K4F3Br (Pmmm)

This crystal was modelled from Cs4H3Br (Pmmm) by replacing H by F, then replacing Cs by K.

The geometry is from HSE06 (VASP, 520 eV cutoff) under symmetry constraints. Single-point runs followed with SCAN (GPAW). Values from r2SCAN (VASP) and the machine-learned potential SevenNet-l3i5 follow a separate relaxation.

Computing times, on virtual CPUs of a shared Intel Xeon server
Method | k-points | One run
HSE06 (VASP) | 4×3×2 | not given
r2SCAN (VASP) | 6×4×3 | not given
SCAN (GPAW) | 6×4×3 | 4.1 min on 4 CPUs
PBEsol0 (VASP) | 4×2×2 | not given
HSE06+BSE (VASP) | 6×4×3 | not given
SevenNet-l3i5 | n/a | under 1 s on 1 CPU
One run is the wall time to compute the 8-atom cell from scratch, at fixed geometry with those k-points, plus any analysis of its bands, orbitals and charges, which differs between methods. Semilocal runs correct the energies, forces and stresses of HSE06 (VASP) for a coarse k-mesh, and a single run's time leaves them out. The time of a method with +BSE in its name includes its semilocal bands and screening, but not the run whose gap it borrows.

A machine-learned potential finds that this structure, once disturbed, distorts and gains at least 56 meV per atom. The formation energy's elemental references include the Br2 molecule. The HSE06 k-mesh is coarse, which can put its gap about 0.05 eV off.

The crystal is orthorhombic, Pmmm (No. 47), with a = 3.981 Å, b = 5.975 Å, c = 8.204 Å. Its sites are F 1e (0, 1/2, 0), 2s (1/2, 0, 0.229); Br 1g (0, 1/2, 1/2); K 1a (0, 0, 0), 1c (0, 0, 1/2), 2t (1/2, 1/2, 0.206).

Property | Method and value
Band gap (eV) | HSE06 gives 5.83, r2SCAN gives 5.17, SCAN gives 5.03
Formation energy (eV/atom) | HSE06 gives −2.489, r2SCAN gives −2.623, SevenNet-l3i5 gives −2.461
Volume per atom (Å³) | HSE06 gives 24.39, r2SCAN gives 23.65, SevenNet-l3i5 gives 24.88
Harmonic-mean electron mass (m_e) | HSE06 gives 0.503, r2SCAN gives 0.507
Highest TO phonon at Γ (cm⁻¹) | SevenNet-l3i5 gives 225

In HSE06 the gap is direct; the valence edge is mainly Br p; the conduction edge is mainly K s and F s. SOGGA11 in the program VASP disagrees on the volume per atom, giving 31.30 Å³. Excitons were added by the Bethe-Salpeter equation (HSE06+BSE, in VASP), on PBEsol bands moved rigidly to the gap of HSE06. In tests, such excitons' binding energies lay up to 35% above those of published calculations. The ions are held still. In a polar crystal their screening weakens the real binding, at times severalfold if it is well under 1 eV. The equation's k-mesh and limited bands can put its refractive index 5% off, or 10% near the absorption edge. HSE06's gap is often 1 to 3 eV too narrow in a wide-gap crystal, and about 1 eV in a thin film, which puts the excitons too low by as much, and an index up to 15% too high. In HSE06+BSE, the lowest direct exciton's binding energy is 1.16 eV, the lowest bright exciton's energy is 4.67 eV and the mean refractive index at 589 nm is 1.60. The binding energy counts from the smallest direct gap, and that exciton is bright.

At 0 K, local-orbital vdW-DF-cx in the program SIESTA finds it unstable, with imaginary vibration at the zone centre (down to 50i cm⁻¹).